Relaxed structures: LaYO3

A uniaxial stress strained LaYO3 along [0001]. Positive strain is tensile. The atoms and the rest of the lattice relaxed, so that the only stress is the imposed one.

LaYO3 (P3m1), relaxed in PBEsol (VASP):
{"group": "P3m1", "cell": {"a": 3.78, "c": 17.697}, "sites": [["La", "1a", 0, 0, 0.25], ["La", "1c", "2/3", "1/3", 0.0696], ["La", "1c", "2/3", "1/3", 0.4247], ["O", "1a", 0, 0, 0.1117], ["O", "1a", 0, 0, 0.4667], ["O", "1a", 0, 0, 0.7798], ["O", "1b", "1/3", "2/3", 0.3401], ["O", "1b", "1/3", "2/3", 0.673], ["O", "1b", "1/3", "2/3", 0.9864], ["O", "1c", "2/3", "1/3", 0.2115], ["O", "1c", "2/3", "1/3", 0.5646], ["O", "1c", "2/3", "1/3", 0.8759], ["Y", "1a", 0, 0, 0.5934], ["Y", "1a", 0, 0, 0.9049], ["Y", "1c", "2/3", "1/3", 0.7477]]}

LaYO3 (P3m1), -2% uniaxial strain along [0001], relaxed in PBEsol (VASP):
{"group": "P3m1", "cell": {"a": 3.801, "c": 17.343}, "sites": [["La", "1a", 0, 0, 0.2504], ["La", "1c", "2/3", "1/3", 0.0691], ["La", "1c", "2/3", "1/3", 0.4247], ["O", "1a", 0, 0, 0.1109], ["O", "1a", 0, 0, 0.4662], ["O", "1a", 0, 0, 0.7785], ["O", "1b", "1/3", "2/3", 0.3402], ["O", "1b", "1/3", "2/3", 0.673], ["O", "1b", "1/3", "2/3", 0.9862], ["O", "1c", "2/3", "1/3", 0.212], ["O", "1c", "2/3", "1/3", 0.5659], ["O", "1c", "2/3", "1/3", 0.8766], ["Y", "1a", 0, 0, 0.5943], ["Y", "1a", 0, 0, 0.9051], ["Y", "1c", "2/3", "1/3", 0.7469]]}

LaYO3 (P3m1), -1% uniaxial strain along [0001], relaxed in PBEsol (VASP):
{"group": "P3m1", "cell": {"a": 3.79, "c": 17.52}, "sites": [["La", "1a", 0, 0, 0.2502], ["La", "1c", "2/3", "1/3", 0.0694], ["La", "1c", "2/3", "1/3", 0.4247], ["O", "1a", 0, 0, 0.1114], ["O", "1a", 0, 0, 0.4664], ["O", "1a", 0, 0, 0.7792], ["O", "1b", "1/3", "2/3", 0.3402], ["O", "1b", "1/3", "2/3", 0.673], ["O", "1b", "1/3", "2/3", 0.9863], ["O", "1c", "2/3", "1/3", 0.2117], ["O", "1c", "2/3", "1/3", 0.5652], ["O", "1c", "2/3", "1/3", 0.8762], ["Y", "1a", 0, 0, 0.5938], ["Y", "1a", 0, 0, 0.905], ["Y", "1c", "2/3", "1/3", 0.7474]]}

LaYO3 (P3m1), +1% uniaxial strain along [0001], relaxed in PBEsol (VASP):
{"group": "P3m1", "cell": {"a": 3.771, "c": 17.874}, "sites": [["La", "1a", 0, 0, 0.2499], ["La", "1c", "2/3", "1/3", 0.0699], ["La", "1c", "2/3", "1/3", 0.4248], ["O", "1a", 0, 0, 0.112], ["O", "1a", 0, 0, 0.4668], ["O", "1a", 0, 0, 0.7803], ["O", "1b", "1/3", "2/3", 0.3401], ["O", "1b", "1/3", "2/3", 0.673], ["O", "1b", "1/3", "2/3", 0.9865], ["O", "1c", "2/3", "1/3", 0.2113], ["O", "1c", "2/3", "1/3", 0.564], ["O", "1c", "2/3", "1/3", 0.8756], ["Y", "1a", 0, 0, 0.593], ["Y", "1a", 0, 0, 0.9048], ["Y", "1c", "2/3", "1/3", 0.748]]}

LaYO3 (P3m1), +2% uniaxial strain along [0001], relaxed in PBEsol (VASP):
{"group": "P3m1", "cell": {"a": 3.761, "c": 18.051}, "sites": [["La", "1a", 0, 0, 0.2498], ["La", "1c", "2/3", "1/3", 0.07], ["La", "1c", "2/3", "1/3", 0.4248], ["O", "1a", 0, 0, 0.1123], ["O", "1a", 0, 0, 0.467], ["O", "1a", 0, 0, 0.7809], ["O", "1b", "1/3", "2/3", 0.3401], ["O", "1b", "1/3", "2/3", 0.673], ["O", "1b", "1/3", "2/3", 0.9866], ["O", "1c", "2/3", "1/3", 0.2112], ["O", "1c", "2/3", "1/3", 0.5635], ["O", "1c", "2/3", "1/3", 0.8753], ["Y", "1a", 0, 0, 0.5926], ["Y", "1a", 0, 0, 0.9047], ["Y", "1c", "2/3", "1/3", 0.7483]]}

LaYO3 (P3m1), +2% uniaxial strain along [0001], other dimensions held, relaxed in PBEsol (VASP):
{"group": "P3m1", "cell": {"a": 3.78, "c": 18.051}, "sites": [["La", "1a", 0, 0, 0.2496], ["La", "1c", "2/3", "1/3", 0.0701], ["La", "1c", "2/3", "1/3", 0.4249], ["O", "1a", 0, 0, 0.1121], ["O", "1a", 0, 0, 0.4669], ["O", "1a", 0, 0, 0.7808], ["O", "1b", "1/3", "2/3", 0.3402], ["O", "1b", "1/3", "2/3", 0.6731], ["O", "1b", "1/3", "2/3", 0.9867], ["O", "1c", "2/3", "1/3", 0.2115], ["O", "1c", "2/3", "1/3", 0.5636], ["O", "1c", "2/3", "1/3", 0.8753], ["Y", "1a", 0, 0, 0.5924], ["Y", "1a", 0, 0, 0.9044], ["Y", "1c", "2/3", "1/3", 0.7484]]}
